Relaxed structures: Cs4Tl4Te4SeS

Biaxial strain was applied to Cs4Tl4Te4SeS in the (001) plane. Positive strain is tensile. Indices refer to the conventional cell of the ordered crystal (P-1). The atoms and the rest of the lattice relaxed, so that the only stress is the imposed one.

Cs4Tl4Te4SeS (P-1), unstable to distortion according to a learned potential, relaxed in GAM (VASP):
{"group": "P-1", "cell": {"a": 8.652, "b": 8.887, "c": 10.144, "alpha": 106.58, "beta": 106.96, "gamma": 104.39}, "sites": [["Cs", "2i", 0.2007, 0.3159, 0.385], ["Cs", "2i", 0.2018, 0.3158, 0.8729], ["S", "1b", 0, 0, 0.5], ["Se", "1a", 0, 0, 0], ["Te", "2i", 0.3637, 0.7244, 0.7702], ["Te", "2i", 0.373, 0.72, 0.2744], ["Tl", "2i", 0.2887, 0.9183, 0.5496], ["Tl", "2i", 0.2989, 0.9142, 0.0556]]}

Cs4Tl4Te4SeS (P-1), -0.75% biaxial strain in the (001) plane, relaxed in r2SCAN (VASP):
{"group": "P-1", "cell": {"a": 8.248, "b": 8.587, "c": 9.868, "alpha": 106.56, "beta": 106.92, "gamma": 103.57}, "sites": [["Cs", "2i", 0.2067, 0.3177, 0.875], ["Cs", "2i", 0.2068, 0.3168, 0.3847], ["S", "1b", 0, 0, 0.5], ["Se", "1a", 0, 0, 0], ["Te", "2i", 0.3724, 0.7268, 0.7728], ["Te", "2i", 0.3775, 0.7222, 0.277], ["Tl", "2i", 0.2962, 0.9198, 0.5525], ["Tl", "2i", 0.3052, 0.915, 0.0575]]}

Cs4Tl4Te4SeS (P-1), -0.75% biaxial strain in the (001) plane, relaxed in PBEsol (VASP):
{"group": "P-1", "cell": {"a": 8.168, "b": 8.319, "c": 9.706, "alpha": 106.73, "beta": 106.91, "gamma": 102.3}, "sites": [["Cs", "2i", 0.2041, 0.3154, 0.3837], ["Cs", "2i", 0.2054, 0.316, 0.8744], ["S", "1b", 0, 0, 0.5], ["Se", "1a", 0, 0, 0], ["Te", "2i", 0.386, 0.722, 0.7748], ["Te", "2i", 0.3902, 0.7176, 0.2795], ["Tl", "2i", 0.2983, 0.9158, 0.5519], ["Tl", "2i", 0.3074, 0.9106, 0.0566]]}

Cs4Tl4Te4SeS (P-1), -0.75% biaxial strain in the (001) plane, relaxed in GAM (VASP):
{"group": "P-1", "cell": {"a": 8.59, "b": 8.822, "c": 10.205, "alpha": 106.65, "beta": 106.69, "gamma": 104.46}, "sites": [["Cs", "2i", 0.1997, 0.3159, 0.8708], ["Cs", "2i", 0.1998, 0.3156, 0.3832], ["S", "1b", 0, 0, 0.5], ["Se", "1a", 0, 0, 0], ["Te", "2i", 0.3626, 0.7233, 0.7692], ["Te", "2i", 0.3716, 0.7183, 0.2734], ["Tl", "2i", 0.29, 0.9179, 0.5499], ["Tl", "2i", 0.3001, 0.9136, 0.0558]]}

Cs4Tl4Te4SeS (P-1), -1.5% biaxial strain in the (001) plane, relaxed in r2SCAN (VASP):
{"group": "P-1", "cell": {"a": 8.185, "b": 8.522, "c": 9.939, "alpha": 106.76, "beta": 106.68, "gamma": 103.56}, "sites": [["Cs", "2i", 0.2048, 0.3177, 0.8736], ["Cs", "2i", 0.2061, 0.3164, 0.3837], ["S", "1b", 0, 0, 0.5], ["Se", "1a", 0, 0, 0], ["Te", "2i", 0.3716, 0.7256, 0.7724], ["Te", "2i", 0.3763, 0.7206, 0.2766], ["Tl", "2i", 0.2973, 0.9188, 0.5533], ["Tl", "2i", 0.3061, 0.9136, 0.058]]}

Cs4Tl4Te4SeS (P-1), -1.5% biaxial strain in the (001) plane, relaxed in PBEsol (VASP):
{"group": "P-1", "cell": {"a": 8.106, "b": 8.256, "c": 9.768, "alpha": 106.88, "beta": 106.69, "gamma": 102.3}, "sites": [["Cs", "2i", 0.2022, 0.3151, 0.3825], ["Cs", "2i", 0.2023, 0.3162, 0.8729], ["S", "1b", 0, 0, 0.5], ["Se", "1a", 0, 0, 0], ["Te", "2i", 0.3866, 0.7203, 0.7746], ["Te", "2i", 0.3904, 0.7155, 0.2792], ["Tl", "2i", 0.2994, 0.9141, 0.5525], ["Tl", "2i", 0.3082, 0.9084, 0.0568]]}

Cs4Tl4Te4SeS (P-1), -1.5% biaxial strain in the (001) plane, relaxed in GAM (VASP):
{"group": "P-1", "cell": {"a": 8.525, "b": 8.756, "c": 10.266, "alpha": 106.78, "beta": 106.35, "gamma": 104.46}, "sites": [["Cs", "2i", 0.1974, 0.3159, 0.8687], ["Cs", "2i", 0.1992, 0.3151, 0.3814], ["S", "1b", 0, 0, 0.5], ["Se", "1a", 0, 0, 0], ["Te", "2i", 0.3623, 0.7223, 0.7683], ["Te", "2i", 0.3708, 0.7168, 0.2726], ["Tl", "2i", 0.2913, 0.9175, 0.5504], ["Tl", "2i", 0.3014, 0.9129, 0.0561]]}

Cs4Tl4Te4SeS (P-1), -2.25% biaxial strain in the (001) plane, relaxed in r2SCAN (VASP):
{"group": "P-1", "cell": {"a": 8.123, "b": 8.457, "c": 10.013, "alpha": 107.0, "beta": 106.41, "gamma": 103.56}, "sites": [["Cs", "2i", 0.2035, 0.3178, 0.8725], ["Cs", "2i", 0.2049, 0.3163, 0.3826], ["S", "1b", 0, 0, 0.5], ["Se", "1a", 0, 0, 0], ["Te", "2i", 0.3704, 0.7246, 0.7719], ["Te", "2i", 0.3752, 0.7191, 0.2762], ["Tl", "2i", 0.2983, 0.9179, 0.5541], ["Tl", "2i", 0.3071, 0.9124, 0.0587]]}

Cs4Tl4Te4SeS (P-1), -2.25% biaxial strain in the (001) plane, relaxed in PBEsol (VASP):
{"group": "P-1", "cell": {"a": 8.045, "b": 8.193, "c": 9.836, "alpha": 107.08, "beta": 106.45, "gamma": 102.3}, "sites": [["Cs", "2i", 0.1991, 0.316, 0.8711], ["Cs", "2i", 0.1996, 0.3147, 0.3809], ["S", "1b", 0, 0, 0.5], ["Se", "1a", 0, 0, 0], ["Te", "2i", 0.3872, 0.7187, 0.7744], ["Te", "2i", 0.3907, 0.7133, 0.2789], ["Tl", "2i", 0.3004, 0.9123, 0.5529], ["Tl", "2i", 0.3091, 0.9061, 0.057]]}

Cs4Tl4Te4SeS (P-1), -2.25% biaxial strain in the (001) plane, relaxed in GAM (VASP):
{"group": "P-1", "cell": {"a": 8.46, "b": 8.69, "c": 10.332, "alpha": 106.97, "beta": 106.05, "gamma": 104.45}, "sites": [["Cs", "2i", 0.195, 0.3164, 0.8674], ["Cs", "2i", 0.1992, 0.3147, 0.3802], ["S", "1b", 0, 0, 0.5], ["Se", "1a", 0, 0, 0], ["Te", "2i", 0.3617, 0.7212, 0.7673], ["Te", "2i", 0.3693, 0.7154, 0.2716], ["Tl", "2i", 0.2925, 0.9171, 0.5512], ["Tl", "2i", 0.3023, 0.9116, 0.0561]]}

Cs4Tl4Te4SeS (P-1), -2.25% biaxial strain in the (001) plane, other dimensions held, relaxed in r2SCAN (VASP):
{"group": "P-1", "cell": {"a": 8.123, "b": 8.457, "c": 9.757, "alpha": 106.09, "beta": 106.87, "gamma": 103.57}, "sites": [["Cs", "2i", 0.2044, 0.318, 0.3836], ["Cs", "2i", 0.2047, 0.3193, 0.8741], ["S", "1b", 0, 0, 0.5], ["Se", "1a", 0, 0, 0], ["Te", "2i", 0.3764, 0.7223, 0.773], ["Te", "2i", 0.3798, 0.717, 0.2773], ["Tl", "2i", 0.2976, 0.9173, 0.5522], ["Tl", "2i", 0.3059, 0.9112, 0.0566]]}

Cs4Tl4Te4SeS (P-1), -2.25% biaxial strain in the (001) plane, other dimensions held, relaxed in PBEsol (VASP):
{"group": "P-1", "cell": {"a": 8.044, "b": 8.193, "c": 9.602, "alpha": 106.32, "beta": 106.8, "gamma": 102.3}, "sites": [["Cs", "2i", 0.1978, 0.3173, 0.3819], ["Cs", "2i", 0.1993, 0.3184, 0.8727], ["S", "1b", 0, 0, 0.5], ["Se", "1a", 0, 0, 0], ["Te", "2i", 0.3928, 0.717, 0.7753], ["Te", "2i", 0.3949, 0.7115, 0.2799], ["Tl", "2i", 0.3002, 0.9127, 0.5516], ["Tl", "2i", 0.3085, 0.9058, 0.0554]]}

Cs4Tl4Te4SeS (P-1), -2.25% biaxial strain in the (001) plane, other dimensions held, relaxed in GAM (VASP):
{"group": "P-1", "cell": {"a": 8.46, "b": 8.689, "c": 10.103, "alpha": 106.3, "beta": 106.67, "gamma": 104.46}, "sites": [["Cs", "2i", 0.2003, 0.3167, 0.8705], ["Cs", "2i", 0.2011, 0.3159, 0.3825], ["S", "1b", 0, 0, 0.5], ["Se", "1a", 0, 0, 0], ["Te", "2i", 0.3655, 0.7193, 0.7688], ["Te", "2i", 0.373, 0.7136, 0.2731], ["Tl", "2i", 0.2913, 0.9155, 0.5494], ["Tl", "2i", 0.3009, 0.9101, 0.0549]]}
